Orthorhombic CsTlPdSe2 from first principles

CsTlPdSe2 was modelled from CsKPdSe2 (Imm2) by replacing K by Tl.

Method
Structure relaxed by HSE06 in our DFT code. Relaxed separately: r2SCAN (our DFT code) and the machine-learned potential MACE-MPA-0.

Computing times, on virtual CPUs of a shared AMD EPYC server
Method | k-points | One run
HSE06 (our DFT code) | 10×10×10 | 2.3 min on 16 CPUs
HSE06 (VASP) | 4×4×4 | not given
r2SCAN (our DFT code) | 10×10×10 | 3.5 min on 1 CPU
SCAN (GPAW) | 10×10×10 | not given
TASK (VASP) | 10×10×10 | not given
DD-RSH-CAM+SOC (our DFT code) | 6×6×6 | 8.8 min on 12 CPUs
MACE-MPA-0 | n/a | under 1 s on 1 CPU
One run is the wall time to compute the 5-atom cell from scratch, at fixed geometry with those k-points, plus any analysis of its bands, orbitals and charges, which differs between methods. One run of DD-RSH-CAM+SOC (our DFT code) leaves out the run for its permittivity. Semilocal runs correct the energies, forces and stresses of HSE06 (VASP) for a coarse k-mesh, and a single run's time leaves them out.

Spin-orbit coupling is left out of the properties listed below, though the crystal holds Tl.

Structure
The crystal is orthorhombic (Imm2). Its primitive cell in JSON:
{"lattice_angstrom": [[-1.9065, 4.1031, 5.015], [1.9065, -4.1031, 5.015], [1.9065, 4.1031, -5.015]], "species": ["Tl", "Se", "Se", "Pd", "Cs"], "fractional": [[0.5835, 0.5835, 0.0], [0.5157, 0.3195, 0.1962], [0.1234, 0.3195, 0.8038], [0.3197, 0.8197, 0.5], [0.9916, 0.9916, 0.0]]}

Stability
At 0 K, PBEsol in our DFT code finds it unstable against strain.

Properties
Property | HSE06 | r2SCAN | MACE-MPA-0
Band gap (eV) | 1.29 | 0.82 | n/a
Formation energy (eV/atom) | −0.745 | −0.741 | −0.647
Volume per atom (Å³) | 31.39 | 30.91 | 32.42
Harmonic-mean electron mass (m_e) | 0.660 | 0.608 | n/a
Highest TO phonon at Γ (cm⁻¹) | n/a | n/a | 210

In HSE06 the gap is indirect; the valence edge is mainly Se p and Pd d; the conduction edge is mainly Pd d and Tl p. Local-orbital LDA in the program SIESTA disagrees on the band gap, giving 0.35 eV. PBEsol in our DFT code disagrees on the band gap, giving 0.46 eV.